Relaxed structures: Ga5As4Sb

In Ga5As4Sb, every Ga atom was replaced by Al or In. Each began in the structure of Ga5As4Sb, and the atoms and the lattice relaxed within its symmetry.

Ga5As4Sb (Imm2), relaxed in r2SCAN:
{"group": "Imm2", "cell": {"a": 4.078, "b": 20.374, "c": 5.751}, "sites": [["As", "4d", 0, 0.1031, 0.2507], ["As", "4d", 0, 0.2971, 0.2488], ["Ga", "2a", 0, 0, 0.0279], ["Ga", "4d", 0, 0.1998, 0.9933], ["Ga", "4d", 0, 0.3933, 0.9931], ["Sb", "2b", 0, 0.5, 0.2503]]}

Ga5As4Sb (Imm2), relaxed in r2SCAN+D3(BJ)-ATM:
{"group": "Imm2", "cell": {"a": 4.062, "b": 20.295, "c": 5.728}, "sites": [["As", "4d", 0, 0.1031, 0.2507], ["As", "4d", 0, 0.297, 0.2489], ["Ga", "2a", 0, 0, 0.0281], ["Ga", "4d", 0, 0.1998, 0.9932], ["Ga", "4d", 0, 0.3933, 0.9931], ["Sb", "2b", 0, 0.5, 0.2501]]}

Al5As4Sb (Imm2), relaxed in r2SCAN+D3(BJ)-ATM:
{"group": "Imm2", "cell": {"a": 4.071, "b": 20.366, "c": 5.747}, "sites": [["Al", "2a", 0, 0, 0.0302], ["Al", "4d", 0, 0.2, 0.9932], ["Al", "4d", 0, 0.3928, 0.9923], ["As", "4d", 0, 0.1036, 0.2506], ["As", "4d", 0, 0.2969, 0.2495], ["Sb", "2b", 0, 0.5, 0.2486]]}

In5As4Sb (Imm2), relaxed in r2SCAN+D3(BJ)-ATM:
{"group": "Imm2", "cell": {"a": 4.368, "b": 21.84, "c": 6.165}, "sites": [["As", "4d", 0, 0.103, 0.2511], ["As", "4d", 0, 0.2969, 0.2491], ["In", "2a", 0, 0, 0.0271], ["In", "4d", 0, 0.1996, 0.9928], ["In", "4d", 0, 0.3936, 0.994], ["Sb", "2b", 0, 0.5, 0.2489]]}

Al5As4Sb (Imm2), held on the lattice of Ga5As4Sb, relaxed in r2SCAN:
{"group": "Imm2", "cell": {"a": 4.078, "b": 20.374, "c": 5.751}, "sites": [["Al", "2a", 0, 0, 0.9699], ["Al", "4d", 0, 0.2, 0.0069], ["Al", "4d", 0, 0.3928, 0.0078], ["As", "4d", 0, 0.1036, 0.7493], ["As", "4d", 0, 0.2969, 0.7505], ["Sb", "2b", 0, 0.5, 0.7512]]}

Al5As4Sb (Imm2), held on the lattice of Ga5As4Sb, relaxed in PBEsol:
{"group": "Imm2", "cell": {"a": 4.072, "b": 20.335, "c": 5.738}, "sites": [["Al", "2a", 0, 0, 0.9698], ["Al", "4d", 0, 0.1999, 0.0072], ["Al", "4d", 0, 0.3927, 0.0077], ["As", "4d", 0, 0.1036, 0.7492], ["As", "4d", 0, 0.2967, 0.7502], ["Sb", "2b", 0, 0.5, 0.7516]]}

Al5As4Sb (Imm2), held on the lattice of Ga5As4Sb, relaxed in r2SCAN+D3(BJ)-ATM:
{"group": "Imm2", "cell": {"a": 4.062, "b": 20.296, "c": 5.728}, "sites": [["Al", "2a", 0, 0, 0.0304], ["Al", "4d", 0, 0.2, 0.993], ["Al", "4d", 0, 0.3928, 0.9922], ["As", "4d", 0, 0.1036, 0.2507], ["As", "4d", 0, 0.2968, 0.2496], ["Sb", "2b", 0, 0.5, 0.2486]]}
